Computed properties of Sc5Rh (C2/m)

The starting structure is a calculated one from the Alexandria database (agm003198629).

We optimised the atoms and lattice with plane-wave r2SCAN, keeping the symmetry. For comparison we relaxed it with the hybrid HSE06, PBEsol and the machine-learned potential PET-MAD-S 1.6.

Computing times, on virtual CPUs of a shared Intel Xeon server
Method | k-points | One run
r2SCAN | 13×13×6 | 2.9 min on 2 CPUs
PBEsol | 13×13×6 | 3 min on 1 CPU
r2SCAN+D3(BJ) | 13×13×6 | 2 min on 2 CPUs
HSE06 | 11×11×5 | 1.8 min on 8 CPUs
PET-MAD-S 1.6 | n/a | under 1 s on 1 CPU
One run is the wall time to compute the 6-atom cell from scratch, at fixed geometry with those k-points, plus any analysis of its bands, orbitals and charges, which differs between methods.

HSE06 tends to make a metal's bands too wide and its moments too large, so a GGA is often nearer to measurement. The density of states is a broadened average over interpolated bands, and can be 20% or more from the value at the Fermi level itself.

Property | Method and value
Formation energy (eV/atom) | r2SCAN gives −0.348, HSE06 gives −0.401, PBEsol gives −0.314, PET-MAD-S 1.6 gives −0.351
Volume per atom (Å³) | r2SCAN gives 22.13, HSE06 gives 22.32, PBEsol gives 21.20, PET-MAD-S 1.6 gives 22.05
Bulk modulus (GPa) | PBEsol gives 68, PET-MAD-S 1.6 gives 64
Density of states at E_F (states/eV per atom) | r2SCAN gives 1.18, HSE06 gives 0.88, PBEsol gives 1.28
Shear modulus (GPa) | PBEsol gives 37, PET-MAD-S 1.6 gives 34
Debye temperature from elasticity (K) | PBEsol gives 352, PET-MAD-S 1.6 gives 338
Highest phonon at Γ (cm⁻¹) | r2SCAN gives 253, PBEsol gives 255, PET-MAD-S 1.6 gives 247

It has no band gap in r2SCAN, and the states at the Fermi level are mainly Sc d. It has none in HSE06 either.

At 0 K, r2SCAN finds no imaginary vibration at the zone centre.

The crystal is monoclinic (C2/m). Its primitive cell in POSCAR format:
Sc5Rh
1.0
5.5641 -1.6776 -0.0106
5.5641 1.6776 -0.0106
-2.7745 0 7.1179
Sc Rh
5 1
Direct
0 0 0
0.3331 0.3331 0.2067
0.6669 0.6669 0.7933
0.3636 0.3636 0.6311
0.6364 0.6364 0.3689
0 0 0.5